Relaxed structures: MoReS2Se2

Biaxial strain was applied to a sheet of MoReS2Se2 in its plane. Positive strain is tensile. Only the atoms relaxed in the strained cells.

A sheet of MoReS2Se2, -0.75% biaxial strain in its plane, relaxed in PBEsol (VASP):
6
Lattice="5.5068 0 0 0 3.1151 0 0 0 16.4043" pbc="T T F"
S 3.667 0 6.472
S 0.926 1.558 6.642
Re 5.369 0 8.098
Mo 2.877 1.558 8.099
Se 0.936 1.558 9.777
Se 3.664 0 9.928

A sheet of MoReS2Se2, +0.75% biaxial strain in its plane, relaxed in PBEsol (VASP):
6
Lattice="5.59 0 0 0 3.1622 0 0 0 16.4043" pbc="T T F"
S 3.723 0 6.495
S 0.939 1.581 6.666
Re 5.449 0 8.1
Mo 2.924 1.581 8.101
Se 0.95 1.581 9.75
Se 3.718 0 9.903

A sheet of MoReS2Se2, +1.5% biaxial strain in its plane, relaxed in PBEsol (VASP):
6
Lattice="5.6316 0 0 0 3.1857 0 0 0 16.4043" pbc="T T F"
S 3.752 0 6.51
S 0.944 1.593 6.676
Re 5.492 0 8.1
Mo 2.944 1.593 8.103
Se 0.956 1.593 9.738
Se 3.745 0 9.888
